Magnetic moments of Ni5ReO8 (Cm)

The starting structure is that of RuCo5O8 (C2/m), with Co replaced by Ni, and Ru replaced by Re.

VASP relaxed the atoms and the lattice in PBE+U, with PBE PAW potentials (O, Ni_pv, Re), a 520 eV cutoff, Gaussian smearing of 0.05 eV, U = 6.2 eV on Ni d and 5×5×5 k-points along the computed cell's own vectors. r2SCAN was run once at that geometry, with no U, from the same starting spins. The spins are collinear and spin–orbit coupling is left out, so no moment has an orbital part. An atom's moment is the part within a sphere round it, so the atoms' moments needn't add up to the cell's. In a test, such moments on V to Ni lay typically 0.2 to 0.4 μB from measured ordered moments. In a test, a search of spin orders like the one below ended with antiparallel spins for three in four known antiferromagnets, and with parallel ones for seven in eight ferromagnets.

Computing times, on virtual CPUs of a shared Intel Xeon server
Method | k-points | Work | Runs | Total CPU time
PBE+U (VASP) | 5×5×5 | 1 cell of 14 atoms, relaxed | 24 | 12 h
r2SCAN (VASP) | 5×5×5 | 1 cell of 14 atoms, fixed geometry | 1 | 68 min
A total includes any relaxation, mostly from another method's geometry, and further runs for band edges, spin states, other properties or references, whose cells and meshes can differ.

In a metal, r2SCAN tends to overstate moments. The PBE+U formation energy is against the pure elements, each relaxed by the same method but with no U on Ni. It includes the fitted corrections of Wang et al. (2021) that the Materials Project uses: −0.687 eV for each O and −2.541 eV for each Ni. In a test on known compounds, such values lay typically 0.05 eV per atom from measured enthalpies, and over 0.18 in one case of ten. It doesn't show whether the crystal is stable against other compounds.

Net spin moment of the 14-atom cell: PBE+U gives 1.00 μB, r2SCAN gives 1.00 μB
Formation energy: PBE+U gives −1.361 eV/atom
Volume: PBE+U gives 11.09 Å³ per atom

In PBE+U the state given has antiparallel spins that don't cancel, and no gap or one of under 0.1 eV. Its spins started with sizes of 3 μB on Ni and 1 μB on Re. The crystal was first relaxed from a start with parallel spins, and two other patterns of signs were then tried at that geometry. The lower lay 261 meV per atom of Ni or Re below the first state, so it was relaxed in its turn and is the one given. The first had antiparallel spins that don't cancel, with a net moment of 9.00 μB for this cell. An order that wasn't tried may lie lower. The relaxation kept the symmetry of the atoms and their starting spins. Any distortions of under 0.02 Å were then averaged out. The crystal started in the space group C2/m and ended in Cm. That change may belong to this one state at 0 K, and need not be seen in a sample.

The crystal is monoclinic, Cm (No. 8), with a = 10.303 Å, b = 6.053 Å, c = 6.099 Å, β = 125.2°. These and the sites are of the conventional cell, and the computed one has 14 atoms.

Element | Site | Position | Spin moment in PBE+U (μB) | Spin moment in r2SCAN (μB)
O | 2a | 0.2671, 0, 0.2701 | 0.06 | 0.14
O | 4b | 0.0049, 0.2809, 0.2755 | 0.00 | 0.02
O | 2a | 0.2664, 0, 0.7968 | 0.06 | 0.12
O | 2a | 0.7387, 0, 0.1995 | −0.01 | −0.03
O | 4b | 0.4991, 0.2331, 0.7222 | −0.03 | −0.06
O | 2a | 0.7318, 0, 0.7444 | 0.02 | 0.05
Ni | 2a | 0.1303, 0, 0.4066 | 1.78 | 1.60
Ni | 4b | 0.2508, 0.2481, 0.9993 | 1.76 | 1.62
Ni | 2a | 0.5020, 0, 0.0007 | −1.77 | −1.62
Ni | 2a | 0.8560, 0, 0.5850 | −1.82 | −1.66
Re | 2a | 0.4981, 0, 0.5030 | −0.74 | −0.77